Relaxed structures: W4MoO12

In W4MoO12, one W atom in 8 was replaced by V or Ta. All runs used one cell of 34 atoms, in which the atoms and the lattice relaxed.

W4MoO12 (I4/mmm), spin-polarized, relaxed in HISS (doubtful):
{"group": "I4/mmm", "cell": {"a": 7.541, "c": 7.207}, "sites": [["Mo", "2a", 0, 0, 0], ["O", "8h", 0.1999, 0.1999, 0.5], ["O", "16n", 0, 0.2391, 0.1856], ["W", "8f", 0.25, 0.25, 0.25]]}

W4MoO12 (I4/mmm), spin-polarized, relaxed in HSE06:
{"group": "I4/mmm", "cell": {"a": 7.55, "c": 7.23}, "sites": [["Mo", "2a", 0, 0, 0], ["O", "8h", 0.2003, 0.2003, 0.5], ["O", "16n", 0, 0.2413, 0.1868], ["W", "8f", 0.25, 0.25, 0.25]]}

V substituting for W in W4MoO12 (I4/mmm), 1 in 8, spin-polarized, relaxed in r2SCAN:
{"group": "C2/m", "cell": {"a": 10.797, "b": 10.565, "c": 7.214, "beta": 90.22}, "sites": [["Mo", "4i", 0.2457, 0.5, 0.7617], ["O", "4i", 0.0473, 0.5, 0.2521], ["O", "4i", 0.0517, 0, 0.7507], ["O", "8j", 0.127, 0.123, 0.4364], ["O", "8j", 0.1283, 0.122, 0.0668], ["O", "8j", 0.1312, 0.3791, 0.5678], ["O", "8j", 0.1355, 0.3828, 0.9303], ["O", "8j", 0.2488, 0.3043, 0.2504], ["V", "2b", 0, 0.5, 0], ["W", "2a", 0, 0, 0], ["W", "2c", 0, 0, 0.5], ["W", "2d", 0, 0.5, 0.5], ["W", "4e", 0.25, 0.25, 0], ["W", "4f", 0.25, 0.25, 0.5]]}

V substituting for W in W4MoO12 (I4/mmm), 1 in 8, spin-polarized, relaxed in PBEsol:
{"group": "C2/m", "cell": {"a": 10.736, "b": 10.553, "c": 7.185, "beta": 90.3}, "sites": [["Mo", "4i", 0.2464, 0.5, 0.7611], ["O", "4i", 0.0477, 0.5, 0.2494], ["O", "4i", 0.0538, 0, 0.7507], ["O", "8j", 0.1271, 0.1228, 0.4342], ["O", "8j", 0.1279, 0.1223, 0.0677], ["O", "8j", 0.1307, 0.3794, 0.5683], ["O", "8j", 0.1336, 0.3834, 0.9315], ["O", "8j", 0.2498, 0.3055, 0.2502], ["V", "2b", 0, 0.5, 0], ["W", "2a", 0, 0, 0], ["W", "2c", 0, 0, 0.5], ["W", "2d", 0, 0.5, 0.5], ["W", "4e", 0.25, 0.25, 0], ["W", "4f", 0.25, 0.25, 0.5]]}

V substituting for W in W4MoO12 (I4/mmm), 1 in 8, spin-polarized, relaxed in HISS (doubtful):
{"group": "C2/m", "cell": {"a": 10.931, "b": 10.352, "c": 7.188, "beta": 90.45}, "sites": [["Mo", "4i", 0.2445, 0.5, 0.7576], ["O", "4i", 0.0471, 0.5, 0.2606], ["O", "4i", 0.0482, 0, 0.7502], ["O", "8j", 0.1286, 0.376, 0.5646], ["O", "8j", 0.1333, 0.1209, 0.0672], ["O", "8j", 0.1334, 0.1216, 0.4357], ["O", "8j", 0.1357, 0.3778, 0.9331], ["O", "8j", 0.2496, 0.3053, 0.252], ["V", "2b", 0, 0.5, 0], ["W", "2a", 0, 0, 0], ["W", "2c", 0, 0, 0.5], ["W", "2d", 0, 0.5, 0.5], ["W", "4e", 0.25, 0.25, 0], ["W", "4f", 0.25, 0.25, 0.5]]}

V substituting for W in W4MoO12 (I4/mmm), 1 in 8, spin-polarized, relaxed in HSE06:
{"group": "C2/m", "cell": {"a": 10.881, "b": 10.444, "c": 7.205, "beta": 90.17}, "sites": [["Mo", "4i", 0.246, 0.5, 0.7612], ["O", "4i", 0.0479, 0.5, 0.2584], ["O", "4i", 0.0494, 0, 0.7506], ["O", "8j", 0.1266, 0.1235, 0.4399], ["O", "8j", 0.1309, 0.3775, 0.5663], ["O", "8j", 0.1312, 0.1212, 0.0676], ["O", "8j", 0.1363, 0.3803, 0.9306], ["O", "8j", 0.2481, 0.3048, 0.2509], ["V", "2b", 0, 0.5, 0], ["W", "2a", 0, 0, 0], ["W", "2c", 0, 0, 0.5], ["W", "2d", 0, 0.5, 0.5], ["W", "4e", 0.25, 0.25, 0], ["W", "4f", 0.25, 0.25, 0.5]]}

Ta substituting for W in W4MoO12 (I4/mmm), 1 in 8, spin-polarized, relaxed in r2SCAN:
{"group": "C2/m", "cell": {"a": 10.723, "b": 10.719, "c": 7.255, "beta": 90.09}, "sites": [["Mo", "4i", 0.25, 0.5, 0.7502], ["O", "4i", 0.0508, 0.5, 0.2501], ["O", "4i", 0.0553, 0, 0.7452], ["O", "8j", 0.1291, 0.3792, 0.5644], ["O", "8j", 0.1293, 0.3792, 0.9354], ["O", "8j", 0.1298, 0.1205, 0.4331], ["O", "8j", 0.1314, 0.1213, 0.0708], ["O", "8j", 0.2484, 0.1985, 0.75], ["Ta", "2a", 0, 0, 0], ["W", "2b", 0, 0.5, 0], ["W", "2c", 0, 0, 0.5], ["W", "2d", 0, 0.5, 0.5], ["W", "4e", 0.25, 0.25, 0], ["W", "4f", 0.25, 0.25, 0.5]]}

Ta substituting for W in W4MoO12 (I4/mmm), 1 in 8, spin-polarized, relaxed in PBEsol (doubtful):
{"group": "C2/m", "cell": {"a": 10.704, "b": 10.687, "c": 7.233, "beta": 90.03}, "sites": [["Mo", "4i", 0.2499, 0, 0.2495], ["O", "4i", 0.0519, 0.5, 0.25], ["O", "4i", 0.0567, 0, 0.7455], ["O", "8j", 0.1293, 0.3793, 0.5653], ["O", "8j", 0.1294, 0.3792, 0.9347], ["O", "8j", 0.1296, 0.1206, 0.4327], ["O", "8j", 0.1315, 0.1213, 0.0723], ["O", "8j", 0.2483, 0.1972, 0.75], ["Ta", "2a", 0, 0, 0], ["W", "2b", 0, 0.5, 0], ["W", "2c", 0, 0, 0.5], ["W", "2d", 0, 0.5, 0.5], ["W", "4e", 0.25, 0.25, 0], ["W", "4f", 0.25, 0.25, 0.5]]}

Ta substituting for W in W4MoO12 (I4/mmm), 1 in 8, spin-polarized, relaxed in HISS:
{"group": "C2/m", "cell": {"a": 10.951, "b": 10.431, "c": 7.216, "beta": 90.33}, "sites": [["Mo", "4i", 0.2485, 0, 0.2515], ["O", "4i", 0.0465, 0.5, 0.2503], ["O", "4i", 0.0513, 0, 0.7449], ["O", "8j", 0.1302, 0.1235, 0.0655], ["O", "8j", 0.1328, 0.1214, 0.4332], ["O", "8j", 0.134, 0.38, 0.5644], ["O", "8j", 0.1341, 0.3798, 0.9367], ["O", "8j", 0.2489, 0.1975, 0.7501], ["Ta", "2a", 0, 0, 0], ["W", "2b", 0, 0.5, 0], ["W", "2c", 0, 0, 0.5], ["W", "2d", 0, 0.5, 0.5], ["W", "4e", 0.25, 0.25, 0], ["W", "4f", 0.25, 0.25, 0.5]]}

Ta substituting for W in W4MoO12 (I4/mmm), 1 in 8, spin-polarized, relaxed in HSE06:
{"group": "C2/m", "cell": {"a": 10.967, "b": 10.457, "c": 7.228, "beta": 90.36}, "sites": [["Mo", "4i", 0.2487, 0, 0.2504], ["O", "4i", 0.0474, 0.5, 0.2506], ["O", "4i", 0.0526, 0, 0.745], ["O", "8j", 0.1299, 0.1238, 0.0668], ["O", "8j", 0.1317, 0.1218, 0.4324], ["O", "8j", 0.1326, 0.3795, 0.9364], ["O", "8j", 0.1332, 0.3801, 0.5652], ["O", "8j", 0.2487, 0.1962, 0.75], ["Ta", "2a", 0, 0, 0], ["W", "2b", 0, 0.5, 0], ["W", "2c", 0, 0, 0.5], ["W", "2d", 0, 0.5, 0.5], ["W", "4e", 0.25, 0.25, 0], ["W", "4f", 0.25, 0.25, 0.5]]}
